Relaxed structures from a DFT study of ZnO (P63mc) with Y on 6.25% of the Zn sites (2.6×10²¹ cm⁻³); periodic array of neutral dopants, at the undoped r2SCAN lattice

They can include metastable forms, forms that only their symmetry keeps from distorting, and reference structures, such as a clean host or a free molecule. Many lattices were held, and may come from another functional.

A doped cell (YZn15O16), relaxed in r2SCAN on the undoped crystal's lattice:
{"group": "P3m1", "cell": {"a": 6.471, "c": 10.423}, "sites": [["O", "1b", "1/3", "2/3", 0.4354], ["O", "1b", "1/3", "2/3", 0.9405], ["O", "1c", "2/3", "1/3", 0.2006], ["O", "1c", "2/3", "1/3", 0.6997], ["O", "3d", 0.1655, 0.3309, 0.1891], ["O", "3d", 0.1692, 0.3384, 0.6866], ["O", "3d", 0.3104, 0.1552, 0.9308], ["O", "3d", 0.3349, 0.1674, 0.4449], ["Y", "1c", "2/3", "1/3", 0.9953], ["Zn", "1b", "1/3", "2/3", 0.2475], ["Zn", "1b", "1/3", "2/3", 0.7499], ["Zn", "1c", "2/3", "1/3", 0.5057], ["Zn", "3d", 0.1669, 0.3338, 0.0012], ["Zn", "3d", 0.1689, 0.3379, 0.4978], ["Zn", "3d", 0.3238, 0.1619, 0.739], ["Zn", "3d", 0.3271, 0.1636, 0.258]]}
